SrTaNiAs2 (I-4m2)

This crystal was modelled from SrVNiAs2 (I-4m2) by replacing V by Ta.

Structure relaxed by PBEsol in the program VASP. Also run on that structure: the hybrid HSE06 (our DFT code) and rMS-RPBEl (VASP). Relaxed separately: the machine-learned potential MACE-MPA-0.

Computing times, on virtual CPUs of a shared AMD EPYC server
Method | k-points | One run
PBEsol (VASP) | 10×10×10 | not given
rMS-RPBEl (VASP) | 10×10×10 | not given
r2SCAN (our DFT code) | 10×10×10 | 49 s on 1 CPU
HSE06 (our DFT code) | 8×8×8 | 80 s on 6 CPUs
HISS (our DFT code) | 8×8×8 | 75 s on 6 CPUs
HSE06 (VASP) | 8×8×8 | not given
MACE-MPA-0 | n/a | under 1 s on 1 CPU
PBEsol+DMFT (w2dynamics) | 10×10×10 | not given
One run is the wall time to compute the 5-atom cell from scratch, at fixed geometry with those k-points, plus any analysis of its bands, orbitals and charges, which differs between methods. HSE06 (VASP) takes its exact exchange from every second k-point along each axis. DMFT's k-points and times are for primitive cells, which can have fewer atoms, and one run covers its bands and all the iterations of its loop.

The properties listed below are for a state with no moment on Ni. HSE06 tends to make a metal's bands too wide and its moments too large, so a GGA is often nearer to measurement. rMS-RPBEl is a regularised meta-GGA “made simple”, meant for molecules on metals. The density of states is a broadened average over interpolated bands, and can be 20% or more from the value at the Fermi level itself.

Property | Method and value
Formation energy (eV/atom) | PBEsol gives −0.634, MACE-MPA-0 gives −0.652
Volume per atom (Å³) | PBEsol gives 20.11, MACE-MPA-0 gives 21.33
Bulk modulus (GPa) | MACE-MPA-0 gives 71
Density of states at E_F (states/eV per atom) | PBEsol gives 0.86, HSE06 gives 0.53, rMS-RPBEl gives 0.78
Shear modulus (GPa) | MACE-MPA-0 gives 24
Debye temperature from elasticity (K) | MACE-MPA-0 gives 216
Highest phonon at Γ (cm⁻¹) | MACE-MPA-0 gives 203

It has no band gap in PBEsol, and the states at the Fermi level are mainly Ta d and Ni d. It has none in HSE06 or HISS either. Dynamical mean-field theory (PBEsol+DMFT in w2dynamics; U = 8.5 eV and J = 0.93 eV on Ni d; a static U of 2 eV on As p) describes the paramagnet at 600 K. Such results depend on U and J, and some true Mott insulators stay metals. The paramagnet is a Fermi liquid. It has a mass enhancement of 1.1 and no large unscreened d moment.

At 0 K, r2SCAN in our DFT code finds no imaginary vibration at the zone centre, though MACE-MPA-0 finds it unstable, with imaginary vibration in a supercell of 20 atoms (down to 35i cm⁻¹).

The crystal is tetragonal (I-4m2). Its primitive cell in extended XYZ format, in Å:
5
Lattice="0 -3.9341 0 -3.9341 0 0 1.9671 -1.9671 -6.495" pbc="T T T"
Ta 0 -1.967 -3.248
Ni -1.967 -3.934 -3.248
As -1.967 -1.967 -1.706
As 0 -3.934 -4.789
Sr 0 0 0